Relaxed structures: WGe2

The outermost plane of Ge on both faces of a (101) film of WGe2 was replaced by Al, Si or As. The film has 12 atoms in its cell. They relaxed, at the in-plane lattice that an earlier step gave it.

A (101) film of WGe2, about 12 Å thick, relaxed in PBEsol:
12
Lattice="4.716 0 0 -1.1579 3.0953 0 0 0 24.2613" pbc="T T F"
Ge -0.086 1.732 6.529
W 2.361 2.647 7.655
Ge 1.212 0.453 8.478
Ge 3.55 1.328 9.57
W 1.228 2.224 10.63
Ge 0.076 0.028 11.623
Ge 2.408 0.901 12.638
W 0.099 1.801 13.631
Ge 2.493 2.697 14.691
Ge 1.273 0.476 15.784
W 3.682 1.377 16.606
Ge 1.413 2.293 17.733

A (101) film of WGe2, about 12 Å thick, with Al for the outermost Ge, relaxed in PBEsol:
12
Lattice="4.716 0 0 -1.1579 3.0953 0 0 0 24.2044" pbc="T T F"
Al -0.139 1.712 6.539
W 2.303 2.626 7.678
Ge 1.176 0.44 8.388
Ge 3.547 1.327 9.557
W 1.229 2.224 10.597
Ge 0.076 0.028 11.604
Ge 2.409 0.901 12.6
W 0.097 1.801 13.607
Ge 2.495 2.698 14.647
Ge 1.308 0.489 15.817
W 3.74 1.399 16.526
Al 1.465 2.312 17.665

A (101) film of WGe2, about 12 Å thick, with Si for the outermost Ge, relaxed in PBEsol:
12
Lattice="4.716 0 0 -1.1579 3.0953 0 0 0 24.2044" pbc="T T F"
Si -0.116 1.721 6.623
W 2.37 2.651 7.609
Ge 1.22 0.456 8.448
Ge 3.555 1.33 9.544
W 1.232 2.225 10.597
Ge 0.078 0.029 11.597
Ge 2.406 0.9 12.608
W 0.094 1.799 13.608
Ge 2.488 2.695 14.66
Ge 1.265 0.473 15.756
W 3.673 1.374 16.595
Si 1.443 2.304 17.582

A (101) film of WGe2, about 12 Å thick, with As for the outermost Ge, relaxed in PBEsol:
12
Lattice="4.716 0 0 -1.1579 3.0953 0 0 0 24.2044" pbc="T T F"
As -0.214 1.684 6.449
W 2.398 2.661 7.632
Ge 1.194 0.447 8.457
Ge 3.556 1.33 9.564
W 1.241 2.229 10.581
Ge 0.085 0.032 11.605
Ge 2.399 0.897 12.599
W 0.085 1.796 13.623
Ge 2.487 2.694 14.64
Ge 1.291 0.483 15.748
W 3.645 1.363 16.573
As 1.54 2.34 17.755
